Relaxed structures: V3Al

One point defect at a time was put into V3Al: Al vacancy; V-on-Al antisite; V vacancy (next to 8 V). The perfect cell has 32 atoms. Its lattice was held, and the atoms relaxed.

V3Al (Fm-3m), relaxed in r2SCAN (VASP):
{"group": "Fm-3m", "cell": {"a": 6.029}, "sites": [["Al", "4b", 0, 0, 0.5], ["V", "4a", 0, 0, 0], ["V", "8c", 0.25, 0.25, 0.25]]}

V3Al (Fm-3m), relaxed in LDA (GPAW):
{"group": "Fm-3m", "cell": {"a": 5.938}, "sites": [["Al", "4b", 0, 0, 0.5], ["V", "4a", 0, 0, 0], ["V", "8c", 0.25, 0.25, 0.25]]}

A neutral Al vacancy in V3Al (Fm-3m), 32-atom cell, relaxed in r2SCAN (VASP):
{"group": "Fm-3m", "cell": {"a": 12.058}, "sites": [["Al", "4a", 0, 0, 0], ["Al", "24d", 0, 0.25, 0.25], ["V", "8c", 0.25, 0.25, 0.25], ["V", "24e", 0, 0, 0.241], ["V", "32f", 0.1129, 0.1129, 0.3871], ["V", "32f", 0.125, 0.125, 0.125]]}

A neutral Al vacancy in V3Al (Fm-3m), 32-atom cell, relaxed in PBEsol (Quantum ESPRESSO):
{"group": "Fm-3m", "cell": {"a": 11.977}, "sites": [["Al", "4a", 0, 0, 0], ["Al", "24d", 0, 0.25, 0.25], ["V", "8c", 0.25, 0.25, 0.25], ["V", "24e", 0, 0, 0.2408], ["V", "32f", 0.1122, 0.1122, 0.3878], ["V", "32f", 0.1249, 0.1249, 0.1249]]}

A neutral V-on-Al antisite in V3Al (Fm-3m), 32-atom cell, relaxed in r2SCAN (VASP):
{"group": "Fm-3m", "cell": {"a": 12.058}, "sites": [["Al", "4a", 0, 0, 0], ["Al", "24d", 0, 0.25, 0.25], ["V", "4b", 0, 0, 0.5], ["V", "8c", 0.25, 0.25, 0.25], ["V", "24e", 0, 0, 0.2442], ["V", "32f", 0.1203, 0.1203, 0.3797], ["V", "32f", 0.125, 0.125, 0.125]]}

A neutral V-on-Al antisite in V3Al (Fm-3m), 32-atom cell, relaxed in PBEsol (Quantum ESPRESSO):
{"group": "Fm-3m", "cell": {"a": 11.977}, "sites": [["Al", "4a", 0, 0, 0], ["Al", "24d", 0, 0.25, 0.25], ["V", "4b", 0, 0, 0.5], ["V", "8c", 0.25, 0.25, 0.25], ["V", "24e", 0, 0, 0.2441], ["V", "32f", 0.12, 0.12, 0.38], ["V", "32f", 0.1251, 0.1251, 0.1251]]}

A neutral V vacancy (next to 8 V) in V3Al (Fm-3m), 32-atom cell, relaxed in r2SCAN (VASP):
{"group": "Fm-3m", "cell": {"a": 12.058}, "sites": [["Al", "8c", 0.25, 0.25, 0.25], ["Al", "24e", 0, 0, 0.2589], ["V", "4b", 0, 0, 0.5], ["V", "24d", 0, 0.25, 0.25], ["V", "32f", 0.1175, 0.1175, 0.1175], ["V", "32f", 0.1278, 0.1278, 0.3722]]}

A neutral V vacancy (next to 8 V) in V3Al (Fm-3m), 32-atom cell, relaxed in PBEsol (Quantum ESPRESSO):
{"group": "Fm-3m", "cell": {"a": 11.977}, "sites": [["Al", "8c", 0.25, 0.25, 0.25], ["Al", "24e", 0, 0, 0.2592], ["V", "4b", 0, 0, 0.5], ["V", "24d", 0, 0.25, 0.25], ["V", "32f", 0.1172, 0.1172, 0.1172], ["V", "32f", 0.1278, 0.1278, 0.3722]]}

A neutral V vacancy (next to 8 V) in V3Al (Fm-3m), 32-atom cell, relaxed in LDA (GPAW):
{"group": "Fm-3m", "cell": {"a": 11.877}, "sites": [["Al", "8c", 0.25, 0.25, 0.25], ["Al", "24e", 0, 0, 0.2594], ["V", "4b", 0, 0, 0.5], ["V", "24d", 0, 0.25, 0.25], ["V", "32f", 0.117, 0.117, 0.117], ["V", "32f", 0.1278, 0.1278, 0.3722]]}
